Crystal record: In2Al3GaN2As4 (P1)

In2Al3GaN2As4 was built from InAl2NAs2 (Cm; itself made from AlAs by substitution) by replacing 25% of the Al by Ga in an ordered pattern.

Structure relaxed by PBEsol in the program VASP.

Computing times, on virtual CPUs of a shared Intel Xeon server
Method | k-points | One run
PBEsol (VASP) | 6×5×5 | 2.8 min on 6 CPUs
r2SCAN (VASP) | 6×5×5 | 5.4 min on 4 CPUs
One run is the wall time to compute the 12-atom cell from scratch, at fixed geometry with those k-points, plus any analysis of its bands, orbitals and charges, which differs between methods.

The density of states is a broadened average over interpolated bands, and can be 20% or more from the value at the Fermi level itself. The k-mesh alone can make changes of about 3% in the density of states, so its trend here is hardly resolved.

data_In2Al3GaN2As4
_symmetry_space_group_name_H-M 'P1'
_symmetry_Int_Tables_number 1
_cell_length_a 6.532
_cell_length_b 6.532
_cell_length_c 6.622
_cell_angle_alpha 81.48
_cell_angle_beta 61.47
_cell_angle_gamma 70.59
loop_
_atom_site_label
_atom_site_fract_x
_atom_site_fract_y
_atom_site_fract_z
N1 0.6307 0.1427 0.9758
N2 0.158 0.6202 0.9782
Ga1 0.9755 0.978 0.9875
Al1 0.471 0.4634 0.9902
Al2 0.1632 0.5225 0.7227
Al3 0.6559 0.0188 0.7232
As1 0.4461 0.6021 0.3293
As2 0.934 0.1086 0.334
As3 0.7824 0.6275 0.7004
As4 0.283 0.1298 0.685
In1 0.3722 0.0142 0.2827
In2 0.8779 0.5221 0.2909

Property | PBEsol
Formation energy (eV/atom) | −0.325
Volume per atom (Å³) | 19.51
Density of states within 0.4 eV of E_F (states/eV per atom) | 0.09

It has no band gap in PBEsol. The machine-learned potential PET-OMat-S has no result, as it relaxes the crystal to another structure.

Its PBEsol energy of mixing from InAl2NAs2 and InGa2NAs2 in the Cm structure is +6 meV/atom.